Relaxed structures: GaSnTe2

One point defect at a time was put into GaSnTe2: Ga vacancy; Sn vacancy. The perfect cell has 32 atoms. Its lattice was held, and the atoms relaxed.

A neutral Ga vacancy in GaSnTe2 (P4/mmm), 32-atom cell, relaxed in r2SCAN (VASP):
{"group": "I4/mmm", "cell": {"a": 12.319, "c": 12.216}, "sites": [["Ga", "2b", 0, 0, 0.5], ["Ga", "4c", 0, 0.5, 0], ["Ga", "8h", 0.2491, 0.2491, 0.5], ["Sn", "16n", 0, 0.2491, 0.2488], ["Te", "4d", 0, 0.5, 0.25], ["Te", "4e", 0, 0, 0.2583], ["Te", "8f", 0.25, 0.25, 0.25], ["Te", "8i", 0, 0.2647, 0], ["Te", "8j", 0, 0.2518, 0.5]]}

A neutral Ga vacancy in GaSnTe2 (P4/mmm), 32-atom cell, relaxed in PBEsol (VASP):
{"group": "I4/mmm", "cell": {"a": 12.163, "c": 12.116}, "sites": [["Ga", "2b", 0, 0, 0.5], ["Ga", "4c", 0, 0.5, 0], ["Ga", "8h", 0.2494, 0.2494, 0.5], ["Sn", "16n", 0, 0.2492, 0.2489], ["Te", "4d", 0, 0.5, 0.25], ["Te", "4e", 0, 0, 0.2585], ["Te", "8f", 0.25, 0.25, 0.25], ["Te", "8i", 0, 0.2634, 0], ["Te", "8j", 0, 0.2518, 0.5]]}

A neutral Sn vacancy in GaSnTe2 (P4/mmm), 32-atom cell, relaxed in r2SCAN (VASP):
{"group": "I4/mmm", "cell": {"a": 12.319, "c": 12.216}, "sites": [["Ga", "16n", 0, 0.2461, 0.2469], ["Sn", "2b", 0, 0, 0.5], ["Sn", "4c", 0, 0.5, 0], ["Sn", "8h", 0.2475, 0.2475, 0], ["Te", "4d", 0, 0.5, 0.25], ["Te", "4e", 0, 0, 0.2483], ["Te", "8f", 0.25, 0.25, 0.25], ["Te", "8i", 0, 0.2496, 0], ["Te", "8j", 0, 0.2492, 0.5]]}

A neutral Sn vacancy in GaSnTe2 (P4/mmm), 32-atom cell, relaxed in PBEsol (VASP):
{"group": "I4/mmm", "cell": {"a": 12.163, "c": 12.116}, "sites": [["Ga", "16n", 0, 0.2468, 0.2474], ["Sn", "2b", 0, 0, 0.5], ["Sn", "4c", 0, 0.5, 0], ["Sn", "8h", 0.2479, 0.2479, 0], ["Te", "4d", 0, 0.5, 0.25], ["Te", "4e", 0, 0, 0.2469], ["Te", "8f", 0.25, 0.25, 0.25], ["Te", "8i", 0, 0.2476, 0], ["Te", "8j", 0, 0.2495, 0.5]]}
